Crystal record: Ba2AlAuSn2 (P-6m2)

Ba2AlAuSn2 was derived from Ba2MgAuSn2 (P-6m2) by replacing Mg by Al.

How was it computed?
Structure relaxed by r2SCAN in our DFT code. Relaxed separately: PBEsol (our DFT code).

Computing times, on virtual CPUs of a shared AMD EPYC server
Method | k-points | One run
r2SCAN (our DFT code) | 9×9×4 | 1.7 min on 1 CPU
PBEsol (our DFT code) | 9×9×4 | 55 s on 1 CPU
TPSS (VASP) | 9×9×4 | not given
TM (VASP) | 9×9×4 | not given
HSE06 (our DFT code) | 7×7×3 | 66 s on 4 CPUs
One run is the wall time to compute the 6-atom cell from scratch, at fixed geometry with those k-points, plus any analysis of its bands, orbitals and charges, which differs between methods.

The plasma energy is the unscreened one, from the bands' slopes on the Fermi surface, which was sampled on a fine grid of its own, and not on the k-mesh. It is not the plasmon's energy, which is shifted by transitions between bands. Among metals that have been measured, Drude fits to optical data mostly come within 10% of such values for simple and noble metals. They are up to about 40% lower for transition metals and their compounds, and lower still for strongly correlated ones. The mean over directions is a root mean square, and can be far from the value in any one direction: here the values in the basal plane and along c differ by a factor of up to 2.1. Spin-orbit coupling can matter with Au: in tests on metals with 5d elements, it lowered the plasma energy by 5% typically and 17% at most. The product ρλ of resistivity and mean free path follows from the Fermi surface alone, which was sampled on a fine grid of its own, and not on the k-mesh. It assumes one mean free path λ for all electrons, and gives neither ρ nor λ by itself. The smaller it is, the less resistivity a thin film's or wire's surfaces add. As a guide to real films it is rough: among metals that have been measured, fits to resistivity against thickness match it for some, and are larger for most, at times tenfold. The mean over directions is a harmonic one, and can be far from the value in any one direction: here the values in the basal plane and along c differ by a factor of up to 1.7. Spin-orbit coupling can matter with Au: in tests on W and Pt, it raised ρλ by 10 to 25%.

Where are the atoms?
The crystal is hexagonal (P-6m2). Its primitive cell in JSON:
{"lattice_angstrom": [[4.7176, 0.0, 0.0], [-2.3588, 4.0856, 0.0], [0.0, 0.0, 10.1656]], "species": ["Al", "Sn", "Sn", "Ba", "Ba", "Au"], "fractional": [[0.3333, 0.6667, 0.0], [0.3333, 0.6667, 0.5], [0.6667, 0.3333, 0.0], [0.0, 0.0, 0.2682], [0.0, 0.0, 0.7318], [0.6667, 0.3333, 0.5]]}

What does the calculation predict?
Formation energy (eV/atom): r2SCAN gives −0.680, PBEsol gives −0.605
Volume per atom (Å³): r2SCAN gives 32.66, PBEsol gives 31.19
Drude plasma energy (mean over directions), in eV: r2SCAN gives 2.78, PBEsol gives 2.94
Resistivity times mean free path, ρλ (mean over directions), in 10⁻¹⁶ Ω m²: r2SCAN gives 29.8, PBEsol gives 27.5

It has no band gap in r2SCAN. It has none in HSE06 either.

What is known of its stability?
At 0 K, PBEsol finds it unstable, with imaginary vibration at the zone centre (down to 43i cm⁻¹).